Relaxed structures: Mg5ZnO6

Biaxial strain was applied to Mg5ZnO6 in the (001) plane. Positive strain is tensile. The atoms and the rest of the lattice relaxed, so that the only stress is the imposed one.

Mg5ZnO6 (P4/mmm), +1% biaxial strain in the (001) plane, relaxed in r2SCAN (VASP):
{"group": "P4/mmm", "cell": {"a": 3.007, "c": 12.541}, "sites": [["Mg", "1c", 0.5, 0.5, 0], ["Mg", "2g", 0, 0, 0.1656], ["Mg", "2h", 0.5, 0.5, 0.3331], ["O", "1a", 0, 0, 0], ["O", "1d", 0.5, 0.5, 0.5], ["O", "2g", 0, 0, 0.331], ["O", "2h", 0.5, 0.5, 0.166], ["Zn", "1b", 0, 0, 0.5]]}

Mg5ZnO6 (P4/mmm), +1% biaxial strain in the (001) plane, relaxed in PBEsol (VASP):
{"group": "P4/mmm", "cell": {"a": 3.016, "c": 12.572}, "sites": [["Mg", "1c", 0.5, 0.5, 0], ["Mg", "2g", 0, 0, 0.1659], ["Mg", "2h", 0.5, 0.5, 0.3338], ["O", "1a", 0, 0, 0], ["O", "1d", 0.5, 0.5, 0.5], ["O", "2g", 0, 0, 0.3316], ["O", "2h", 0.5, 0.5, 0.1663], ["Zn", "1b", 0, 0, 0.5]]}

Mg5ZnO6 (P4/mmm), +2% biaxial strain in the (001) plane, relaxed in r2SCAN (VASP):
{"group": "P4/mmm", "cell": {"a": 3.037, "c": 12.461}, "sites": [["Mg", "1c", 0.5, 0.5, 0], ["Mg", "2g", 0, 0, 0.1658], ["Mg", "2h", 0.5, 0.5, 0.3335], ["O", "1a", 0, 0, 0], ["O", "1d", 0.5, 0.5, 0.5], ["O", "2g", 0, 0, 0.3314], ["O", "2h", 0.5, 0.5, 0.1663], ["Zn", "1b", 0, 0, 0.5]]}

Mg5ZnO6 (P4/mmm), +2% biaxial strain in the (001) plane, relaxed in PBEsol (VASP):
{"group": "P4/mmm", "cell": {"a": 3.046, "c": 12.491}, "sites": [["Mg", "1c", 0.5, 0.5, 0], ["Mg", "2g", 0, 0, 0.1661], ["Mg", "2h", 0.5, 0.5, 0.3341], ["O", "1a", 0, 0, 0], ["O", "1d", 0.5, 0.5, 0.5], ["O", "2g", 0, 0, 0.3318], ["O", "2h", 0.5, 0.5, 0.1665], ["Zn", "1b", 0, 0, 0.5]]}

Mg5ZnO6 (P4/mmm), +3% biaxial strain in the (001) plane, relaxed in r2SCAN (VASP):
{"group": "P4/mmm", "cell": {"a": 3.067, "c": 12.384}, "sites": [["Mg", "1c", 0.5, 0.5, 0], ["Mg", "2g", 0, 0, 0.166], ["Mg", "2h", 0.5, 0.5, 0.3338], ["O", "1a", 0, 0, 0], ["O", "1d", 0.5, 0.5, 0.5], ["O", "2g", 0, 0, 0.3316], ["O", "2h", 0.5, 0.5, 0.1664], ["Zn", "1b", 0, 0, 0.5]]}

Mg5ZnO6 (P4/mmm), +3% biaxial strain in the (001) plane, relaxed in PBEsol (VASP):
{"group": "P4/mmm", "cell": {"a": 3.076, "c": 12.413}, "sites": [["Mg", "1c", 0.5, 0.5, 0], ["Mg", "2g", 0, 0, 0.1662], ["Mg", "2h", 0.5, 0.5, 0.3344], ["O", "1a", 0, 0, 0], ["O", "1d", 0.5, 0.5, 0.5], ["O", "2g", 0, 0, 0.3321], ["O", "2h", 0.5, 0.5, 0.1666], ["Zn", "1b", 0, 0, 0.5]]}

Mg5ZnO6 (P4/mmm), +3% biaxial strain in the (001) plane, other dimensions held, relaxed in r2SCAN (VASP):
{"group": "P4/mmm", "cell": {"a": 3.067, "c": 12.627}, "sites": [["Mg", "1c", 0.5, 0.5, 0], ["Mg", "2g", 0, 0, 0.1658], ["Mg", "2h", 0.5, 0.5, 0.3335], ["O", "1a", 0, 0, 0], ["O", "1d", 0.5, 0.5, 0.5], ["O", "2g", 0, 0, 0.3314], ["O", "2h", 0.5, 0.5, 0.1662], ["Zn", "1b", 0, 0, 0.5]]}

Mg5ZnO6 (P4/mmm), +3% biaxial strain in the (001) plane, other dimensions held, relaxed in PBEsol (VASP):
{"group": "P4/mmm", "cell": {"a": 3.076, "c": 12.658}, "sites": [["Mg", "1c", 0.5, 0.5, 0], ["Mg", "2g", 0, 0, 0.1661], ["Mg", "2h", 0.5, 0.5, 0.3343], ["O", "1a", 0, 0, 0], ["O", "1d", 0.5, 0.5, 0.5], ["O", "2g", 0, 0, 0.3321], ["O", "2h", 0.5, 0.5, 0.1665], ["Zn", "1b", 0, 0, 0.5]]}
